Relaxed structures: Si

In pure Si, one Si atom in 54 was replaced by N, O or Ge. All runs used one cell of 54 atoms, in which the atoms and the lattice relaxed.

N substituting for Si in Si (Fd-3m), 1 in 54, spin-polarized, relaxed in r2SCAN (VASP):
{"group": "F-43m", "cell": {"a": 16.203}, "sites": [["N", "4a", 0, 0, 0], ["Si", "4c", 0.25, 0.25, 0.25], ["Si", "16e", 0.0729, 0.0729, 0.9271], ["Si", "16e", 0.0833, 0.0833, 0.5833], ["Si", "16e", 0.1667, 0.1667, 0.6667], ["Si", "16e", 0.1668, 0.1668, 0.3332], ["Si", "24f", 0, 0, 0.3331], ["Si", "24g", 0.0834, 0.25, 0.75], ["Si", "48h", 0.0001, 0.1636, 0.1636], ["Si", "48h", 0.0835, 0.0835, 0.2498]]}

N substituting for Si in Si (Fd-3m), 1 in 54, spin-polarized, relaxed in PBE (VASP):
{"group": "F-43m", "cell": {"a": 16.29}, "sites": [["N", "4a", 0, 0, 0], ["Si", "4c", 0.25, 0.25, 0.25], ["Si", "16e", 0.0729, 0.0729, 0.9271], ["Si", "16e", 0.0833, 0.0833, 0.5833], ["Si", "16e", 0.1667, 0.1667, 0.6667], ["Si", "16e", 0.1668, 0.1668, 0.3332], ["Si", "24f", 0, 0, 0.3331], ["Si", "24g", 0.0834, 0.25, 0.75], ["Si", "48h", 0.0001, 0.1636, 0.1636], ["Si", "48h", 0.0835, 0.0835, 0.2498]]}

O substituting for Si in Si (Fd-3m), 1 in 54, spin-polarized, relaxed in r2SCAN (VASP):
{"group": "R3m", "cell": {"a": 11.441, "c": 28.364}, "sites": [["O", "3a", 0, 0, 0.0216], ["Si", "3a", 0, 0, 0.2499], ["Si", "3a", 0, 0, 0.3326], ["Si", "3a", 0, 0, 0.5823], ["Si", "3a", 0, 0, 0.6653], ["Si", "3a", 0, 0, 0.9122], ["Si", "9b", 0.1102, 0.5551, 0.4693], ["Si", "9b", 0.1103, 0.5551, 0.8893], ["Si", "9b", 0.1103, 0.5552, 0.2213], ["Si", "9b", 0.1107, 0.5554, 0.8064], ["Si", "9b", 0.1107, 0.2215, 0.8859], ["Si", "9b", 0.1108, 0.5554, 0.1382], ["Si", "9b", 0.1941, 0.097, 0.0279], ["Si", "9b", 0.2184, 0.1092, 0.1103], ["Si", "9b", 0.2218, 0.4436, 0.4422], ["Si", "9b", 0.2218, 0.4436, 0.3594], ["Si", "9b", 0.222, 0.4439, 0.1104], ["Si", "9b", 0.2222, 0.4444, 0.0273], ["Si", "18c", 0.0007, 0.3314, 0.9159], ["Si", "18c", 0.001, 0.3247, 0.999]]}

O substituting for Si in Si (Fd-3m), 1 in 54, spin-polarized, relaxed in PBE (VASP):
{"group": "R3m", "cell": {"a": 11.505, "c": 28.507}, "sites": [["O", "3a", 0, 0, 0.0205], ["Si", "3a", 0, 0, 0.2499], ["Si", "3a", 0, 0, 0.3327], ["Si", "3a", 0, 0, 0.5823], ["Si", "3a", 0, 0, 0.6653], ["Si", "3a", 0, 0, 0.9123], ["Si", "9b", 0.1103, 0.5552, 0.4693], ["Si", "9b", 0.1103, 0.5552, 0.8893], ["Si", "9b", 0.1104, 0.5552, 0.2213], ["Si", "9b", 0.1107, 0.5554, 0.8064], ["Si", "9b", 0.1108, 0.2216, 0.886], ["Si", "9b", 0.1109, 0.5555, 0.1382], ["Si", "9b", 0.195, 0.0975, 0.0278], ["Si", "9b", 0.2185, 0.1092, 0.1103], ["Si", "9b", 0.2218, 0.4436, 0.4423], ["Si", "9b", 0.2218, 0.4437, 0.3594], ["Si", "9b", 0.222, 0.4439, 0.1104], ["Si", "9b", 0.2222, 0.4444, 0.0273], ["Si", "18c", 0.0006, 0.3315, 0.916], ["Si", "18c", 0.0009, 0.3249, 0.999]]}

Ge substituting for Si in Si (Fd-3m), 1 in 54, relaxed in r2SCAN (VASP):
{"group": "F-43m", "cell": {"a": 16.334}, "sites": [["Ge", "4a", 0, 0, 0], ["Si", "4c", 0.25, 0.25, 0.25], ["Si", "16e", 0.0833, 0.0833, 0.5833], ["Si", "16e", 0.0844, 0.0844, 0.9156], ["Si", "16e", 0.1667, 0.1667, 0.3333], ["Si", "16e", 0.1667, 0.1667, 0.6667], ["Si", "24f", 0, 0, 0.3334], ["Si", "24g", 0.0833, 0.25, 0.75], ["Si", "48h", 0, 0.1669, 0.8331], ["Si", "48h", 0.0833, 0.0833, 0.25]]}

Ge substituting for Si in Si (Fd-3m), 1 in 54, relaxed in PBE (VASP):
{"group": "F-43m", "cell": {"a": 16.423}, "sites": [["Ge", "4a", 0, 0, 0], ["Si", "4c", 0.25, 0.25, 0.25], ["Si", "16e", 0.0833, 0.0833, 0.5833], ["Si", "16e", 0.0846, 0.0846, 0.9154], ["Si", "16e", 0.1667, 0.1667, 0.3333], ["Si", "16e", 0.1667, 0.1667, 0.6667], ["Si", "24f", 0, 0, 0.3334], ["Si", "24g", 0.0833, 0.25, 0.75], ["Si", "48h", 0, 0.1669, 0.8331], ["Si", "48h", 0.0833, 0.0833, 0.25]]}
